Crystal record: LuInSc2Tl4Se8 (C2/m)

LuInSc2Tl4Se8 was built from YScTl2Se4 (P2/m) by replacing Y by Lu, then replacing 50% of the Lu by In in an ordered pattern.

r2SCAN: meta-GGA DFT (VASP), gave the structure
HSE12: hybrid DFT (VASP), at the r2SCAN geometry
PBEsol: plane-wave DFT (VASP), relaxed for itself

Computing times, on virtual CPUs of a shared AMD EPYC server
Method | k-points | One run
r2SCAN (VASP) | 4×4×3 | not given
r2SCAN (GPAW) | 4×4×3 | 44 min on 8 CPUs
PBEsol (VASP) | 4×4×3 | not given
TM (VASP) | 4×4×3 | not given
HSE06 (VASP) | 2×2×2 | not given
HSE12 (VASP) | 2×2×2 | not given
One run is the wall time to compute the 16-atom cell from scratch, at fixed geometry with those k-points, plus any analysis of its bands, orbitals and charges, which differs between methods.

Spin-orbit coupling is left out of the properties listed below, though the crystal holds Tl. HSE12 is a refit of the screened hybrid HSE06, with more exact exchange.

The crystal is monoclinic (C2/m). Its primitive cell in fractional coordinates:
a, b, c = 8.042, 8.042, 9.02 Å; α, β, γ = 116.53°, 116.53°, 59.96°
Sc 0 0 0.5
Sc 0.5 0.5 0.5
Se 0.2318 0.2281 0.6984
Se 0.7281 0.7318 0.6984
Se 0.7682 0.7719 0.3016
Se 0.2719 0.2682 0.3016
Se 0.2665 0.7665 0.3052
Se 0.7648 0.2648 0.304
Se 0.2352 0.7352 0.696
Se 0.7335 0.2335 0.6948
In 0.5 0 0.5
Lu 0 0.5 0.5
Tl 0 0 0
Tl 0.5 0.5 0
Tl 0 0.5 0
Tl 0.5 0 0

Lu has 6 Se at 2.81 Å; Sc has 6 Se at 2.75 to 2.76 Å; Tl has 6 Se at 3.27 to 3.32 Å.

Property | Method and value
Band gap (eV) | r2SCAN gives 0.00, HSE12 gives 0.21, PBEsol gives 0.00
Formation energy (eV/atom) | r2SCAN gives −1.265, PBEsol gives −1.050
Volume per atom (Å³) | r2SCAN gives 27.04, PBEsol gives 25.89

It has no band gap in r2SCAN.

At 0 K, the machine-learned potential PET-OMat-S finds no imaginary vibration in a supercell of 64 atoms. Its r2SCAN energy of mixing from LuScTl2Se4 and InScTl2Se4 in the P2/m structure is +6 meV/atom.